Tetragonal AuGaGeSe4 from first principles

The starting structure is that of CuAlGeSe4 (I-4), with Cu replaced by Au and Al replaced by Ga.

PBE: plane-wave DFT (our DFT code), gave the structure
HSE06@PBE: hybrid DFT (GPAW), at the PBE geometry
PET-OMat-S+D3(BJ): machine-learned potential, relaxed for itself
mBJ: DFT with a model potential (VASP), at the PBE geometry

Computing times, on virtual CPUs of a shared Intel Xeon (Granite Rapids) server
Method | k-points | One run
PBE (our DFT code) | 6×6×6 | 93 s on 1 CPU
mBJ (VASP) | 6×6×6 | not given
HSE06@PBE (GPAW) | 4×4×4 | not given
PET-OMat-S+D3(BJ) | n/a | under 1 s on 1 CPU
One run is the wall time to compute the 7-atom cell from scratch, at fixed geometry with those k-points, plus any analysis of its bands, orbitals and charges, which differs between methods.

data_AuGaGeSe4
_symmetry_space_group_name_H-M 'I-4'
_symmetry_Int_Tables_number 82
_cell_length_a 5.775
_cell_length_b 5.775
_cell_length_c 10.871
_cell_angle_alpha 90
_cell_angle_beta 90
_cell_angle_gamma 90
loop_
_atom_site_label
_atom_site_fract_x
_atom_site_fract_y
_atom_site_fract_z
Ga1 0 0.5 0.25
Ge1 0 0 0.5
Se1 0.2467 0.224 0.364
Au1 0 0 0

Ga has 4 Se at 2.47 Å; Ge has 4 Se at 2.43 Å; Au has 4 Se at 2.62 Å.

At 0 K, PBE finds no imaginary vibration at the zone centre.

Property | Method and value
Band gap (eV) | PBE gives 0.56, HSE06@PBE gives 1.25, mBJ gives 1.22
Formation energy (eV/atom) | PBE gives −0.319, PET-OMat-S+D3(BJ) gives −0.294
Volume per atom (Å³) | PBE gives 25.89, PET-OMat-S+D3(BJ) gives 24.37
Bulk modulus (GPa) | PBE gives 33, PET-OMat-S+D3(BJ) gives 41
Harmonic-mean electron mass (m_e) | PBE gives 0.086, mBJ gives 0.174
Harmonic-mean hole mass (m_e) | PBE gives 0.19
Shear modulus (GPa) | PBE gives 19, PET-OMat-S+D3(BJ) gives 21

In PBE the gap is direct; the valence edge is mainly Se p and Au d.